Relaxed structures: ThSiSe

Shear strain was applied to ThSiSe between [110] and [001]. The strain is the decrease of the right angle between them, in hundredths of a radian. Only the atoms relaxed in the strained cells.

ThSiSe (I4/mmm), relaxed in PBEsol (our DFT code):
{"group": "I4/mmm", "cell": {"a": 3.956, "c": 17.464}, "sites": [["Se", "4e", 0, 0, 0.3112], ["Si", "4c", 0, 0.5, 0], ["Th", "4e", 0, 0, 0.1318]]}

ThSiSe (I4/mmm), relaxed in r2SCAN-L (VASP):
{"group": "I4/mmm", "cell": {"a": 4.008, "c": 17.699}, "sites": [["Se", "4e", 0, 0, 0.3112], ["Si", "4c", 0, 0.5, 0], ["Th", "4e", 0, 0, 0.13]]}

ThSiSe (I4/mmm), relaxed in HSE12s (our DFT code):
{"group": "I4/mmm", "cell": {"a": 3.982, "c": 17.684}, "sites": [["Se", "4e", 0, 0, 0.3108], ["Si", "4c", 0, 0.5, 0], ["Th", "4e", 0, 0, 0.1304]]}

ThSiSe (I4/mmm), +1.5% shear strain between [110] and [001], relaxed in PBEsol (our DFT code):
{"group": "C2/m", "cell": {"a": 5.595, "b": 5.595, "c": 9.129, "beta": 106.98}, "sites": [["Se", "4i", 0.1862, 0.5, 0.3777], ["Si", "4e", 0.25, 0.25, 0], ["Th", "4i", 0.1299, 0, 0.2637]]}

ThSiSe (I4/mmm), +1.5% shear strain between [110] and [001], relaxed in r2SCAN (our DFT code):
{"group": "C2/m", "cell": {"a": 5.661, "b": 5.661, "c": 9.268, "beta": 106.92}, "sites": [["Se", "4i", 0.1865, 0.5, 0.3773], ["Si", "4e", 0.25, 0.25, 0], ["Th", "4i", 0.1286, 0, 0.2607]]}

ThSiSe (I4/mmm), +1.5% shear strain between [110] and [001], relaxed in r2SCAN-L (VASP):
{"group": "C2/m", "cell": {"a": 5.668, "b": 5.667, "c": 9.252, "beta": 106.97}, "sites": [["Se", "4i", 0.1867, 0.5, 0.3776], ["Si", "4e", 0.25, 0.25, 0], ["Th", "4i", 0.1283, 0, 0.26]]}

ThSiSe (I4/mmm), +1.5% shear strain between [110] and [001], relaxed in HSE12s (our DFT code):
{"group": "C2/m", "cell": {"a": 5.631, "b": 5.631, "c": 9.239, "beta": 106.88}, "sites": [["Se", "4i", 0.1869, 0.5, 0.3785], ["Si", "4e", 0.25, 0.25, 0], ["Th", "4i", 0.1285, 0, 0.2608]]}

ThSiSe (I4/mmm), +1.5% shear strain between [110] and [001], relaxed in HSE06 (our DFT code):
{"group": "C2/m", "cell": {"a": 5.63, "b": 5.63, "c": 9.228, "beta": 106.9}, "sites": [["Se", "4i", 0.1867, 0.5, 0.3781], ["Si", "4e", 0.25, 0.25, 0], ["Th", "4i", 0.1284, 0, 0.2608]]}

ThSiSe (I4/mmm), +3% shear strain between [110] and [001], relaxed in PBEsol (our DFT code):
{"group": "C2/m", "cell": {"a": 5.595, "b": 5.595, "c": 9.09, "beta": 106.2}, "sites": [["Se", "4i", 0.1837, 0.5, 0.3776], ["Si", "4e", 0.25, 0.25, 0], ["Th", "4i", 0.128, 0, 0.2637]]}

ThSiSe (I4/mmm), +3% shear strain between [110] and [001], relaxed in r2SCAN (our DFT code):
{"group": "C2/m", "cell": {"a": 5.662, "b": 5.661, "c": 9.228, "beta": 106.14}, "sites": [["Se", "4i", 0.1844, 0.5, 0.3772], ["Si", "4e", 0.25, 0.25, 0], ["Th", "4i", 0.1268, 0, 0.2607]]}

ThSiSe (I4/mmm), +3% shear strain between [110] and [001], relaxed in r2SCAN-L (VASP):
{"group": "C2/m", "cell": {"a": 5.668, "b": 5.667, "c": 9.212, "beta": 106.19}, "sites": [["Se", "4i", 0.1846, 0.5, 0.3776], ["Si", "4e", 0.25, 0.25, 0], ["Th", "4i", 0.1265, 0, 0.26]]}

ThSiSe (I4/mmm), +3% shear strain between [110] and [001], relaxed in HSE12s (our DFT code):
{"group": "C2/m", "cell": {"a": 5.632, "b": 5.631, "c": 9.2, "beta": 106.1}, "sites": [["Se", "4i", 0.1846, 0.5, 0.3784], ["Si", "4e", 0.25, 0.25, 0], ["Th", "4i", 0.1267, 0, 0.2609]]}

ThSiSe (I4/mmm), +3% shear strain between [110] and [001], relaxed in HSE06 (our DFT code):
{"group": "C2/m", "cell": {"a": 5.631, "b": 5.63, "c": 9.188, "beta": 106.12}, "sites": [["Se", "4i", 0.1843, 0.5, 0.3781], ["Si", "4e", 0.25, 0.25, 0], ["Th", "4i", 0.1266, 0, 0.2608]]}

ThSiSe (I4/mmm), +4.5% shear strain between [110] and [001], relaxed in PBEsol (our DFT code):
{"group": "C2/m", "cell": {"a": 5.596, "b": 5.595, "c": 9.051, "beta": 105.41}, "sites": [["Se", "4i", 0.1811, 0.5, 0.3775], ["Si", "4e", 0.25, 0.25, 0], ["Th", "4i", 0.1261, 0, 0.2638]]}

ThSiSe (I4/mmm), +4.5% shear strain between [110] and [001], relaxed in r2SCAN (our DFT code):
{"group": "C2/m", "cell": {"a": 5.663, "b": 5.661, "c": 9.189, "beta": 105.35}, "sites": [["Se", "4i", 0.1823, 0.5, 0.3772], ["Si", "4e", 0.25, 0.25, 0], ["Th", "4i", 0.1251, 0, 0.2608]]}

ThSiSe (I4/mmm), +4.5% shear strain between [110] and [001], relaxed in r2SCAN-L (VASP):
{"group": "C2/m", "cell": {"a": 5.669, "b": 5.667, "c": 9.172, "beta": 105.4}, "sites": [["Se", "4i", 0.1825, 0.5, 0.3775], ["Si", "4e", 0.25, 0.25, 0], ["Th", "4i", 0.1249, 0, 0.2601]]}

ThSiSe (I4/mmm), +4.5% shear strain between [110] and [001], relaxed in HSE12s (our DFT code):
{"group": "C2/m", "cell": {"a": 5.633, "b": 5.631, "c": 9.16, "beta": 105.31}, "sites": [["Se", "4i", 0.1823, 0.5, 0.3784], ["Si", "4e", 0.25, 0.25, 0], ["Th", "4i", 0.125, 0, 0.2609]]}

ThSiSe (I4/mmm), +4.5% shear strain between [110] and [001], relaxed in HSE06 (our DFT code):
{"group": "C2/m", "cell": {"a": 5.632, "b": 5.63, "c": 9.149, "beta": 105.33}, "sites": [["Se", "4i", 0.182, 0.5, 0.378], ["Si", "4e", 0.25, 0.25, 0], ["Th", "4i", 0.1248, 0, 0.2609]]}
